Crystal record: Hf2ZrSnS8 (P-1)

Hf2ZrSnS8 was modelled from Hf2ZrSnS8 (C2/m; itself made from HfS2 by substitution) by rearranging the Zr and Hf atoms into a pattern of space group P-1.

r2SCAN+D3(BJ): meta-GGA DFT (VASP), gave the structure
HSE06+D3(BJ): hybrid DFT (VASP), at the r2SCAN+D3(BJ) geometry

Computing times, on virtual CPUs of a shared Intel Xeon server
Method | k-points | One run
r2SCAN+D3(BJ) (VASP) | 3×3×2 | not given
r2SCAN+D3(BJ) (GPAW) | 3×3×2 | 54 min on 8 CPUs
HSE06+D3(BJ) (VASP) | 2×2×1 | not given
One run is the wall time to compute the 24-atom cell from scratch, at fixed geometry with those k-points, plus any analysis of its bands, orbitals and charges, which differs between methods.

The formation energy's elemental references include the S8 molecule. In r2SCAN+D3(BJ) another ordering, of space group P-1, lies 2 meV/atom lower.

Property | Method and value
Band gap (eV) | r2SCAN+D3(BJ) gives 0.94, HSE06+D3(BJ) gives 1.44
Formation energy (eV/atom) | r2SCAN+D3(BJ) gives −1.530
Volume per atom (Å³) | r2SCAN+D3(BJ) gives 22.65
Harmonic-mean hole mass (m_e) | r2SCAN+D3(BJ) gives 0.82

In r2SCAN+D3(BJ) the gap is indirect; the valence edge is mainly S p; the conduction edge is mainly Hf d, S p, Zr d and Sn s. Rev-vdW-DF2 in the program VASP disagrees on the band gap, giving 0.48 eV.

The crystal is triclinic, P-1 (No. 2), with a = 6.956 Å, b = 7.279 Å, c = 11.289 Å, α = 99.3°, β = 90.7°, γ = 105.2°. Its sites are S 2i (0.357, 0.869, 0.1046), 2i (0.357, 0.362, 0.1045), 2i (0.097, 0.488, 0.8547), 2i (0.906, 0.013, 0.1471), 2i (0.393, 0.259, 0.6413), 2i (0.605, 0.240, 0.3575), 2i (0.157, 0.889, 0.3934), 2i (0.157, 0.386, 0.3934); Hf 1h (1/2, 1/2, 1/2), 1f (1/2, 0, 1/2), 2i (0.264, 0.128, 0.2502); Sn 2i (0.000, 0.250, 0.0000); Zr 2i (0.265, 0.628, 0.2486).